Crystal record: AsPN2I4 (Cm)

This crystal was modelled from BiPN2Cl4 (Cm; itself made from PNF2 by substitution) by replacing Bi by As, then replacing Cl by I.

Structure relaxed by PBE+D3(BJ) in the program GPAW. Also run on that structure: the hybrid HSE06 (PySCF). Relaxed separately: the machine-learned potential PET-MAD-S 1.6+D3(BJ).

Computing times, on virtual CPUs of a shared server
Method | k-points | One run
PBE+D3(BJ) (GPAW) | 4×4×5 | 3.4 min on 4 CPUs
r2SCAN (VASP) | 4×4×5 | not given
HSE06 (PySCF) | 2×2×3 | not given
PET-MAD-S 1.6+D3(BJ) | n/a | under 1 s on 1 CPU
One run is the wall time to compute the 8-atom cell from scratch, at fixed geometry with those k-points, plus any analysis of its bands, orbitals and charges, which differs between methods.

The cell's proportions changed by 26% as it relaxed. A machine-learned potential finds that this structure, once disturbed, distorts and gains at least 20 meV per atom. The HSE06 k-mesh misses a band edge, which was reached by a step of 0.17 eV along the PBE+D3(BJ) bands. Spin-orbit coupling is left out of the properties listed below, though the crystal holds I. The formation energy's elemental references include the I2 molecule and orthorhombic P. In PBE+D3(BJ), the valence edge lies off the points of symmetry and was only roughly located, which at times puts the hole mass 10% or more off.

The crystal is monoclinic (Cm). Its primitive cell in POSCAR format:
AsPN2I4
1.0
7.0858 -0.0289 3.945
-7.0858 -0.0289 3.945
0 -4.8759 0.0123
N P I As
2 1 4 1
Direct
0.9089 0.9089 0.8492
0.0799 0.0799 0.3717
0.8975 0.8975 0.5194
0.1286 0.4282 0.8897
0.8627 0.585 0.396
0.4282 0.1286 0.8897
0.585 0.8627 0.396
0.1092 0.1092 0.0102

Band gap (eV): PBE+D3(BJ) gives 1.19, HSE06 gives 1.96
Formation energy (eV/atom): PBE+D3(BJ) gives −0.055, PET-MAD-S 1.6+D3(BJ) gives −0.120
Volume per atom (Å³): PBE+D3(BJ) gives 34.07, PET-MAD-S 1.6+D3(BJ) gives 34.32
Harmonic-mean hole mass (m_e): PBE+D3(BJ) gives 1.40

In PBE+D3(BJ) the gap is indirect; the valence edge is mainly I p; the conduction edge is mainly I p and As s.

At 0 K, PET-MAD-S 1.6+D3(BJ) finds it unstable against strain.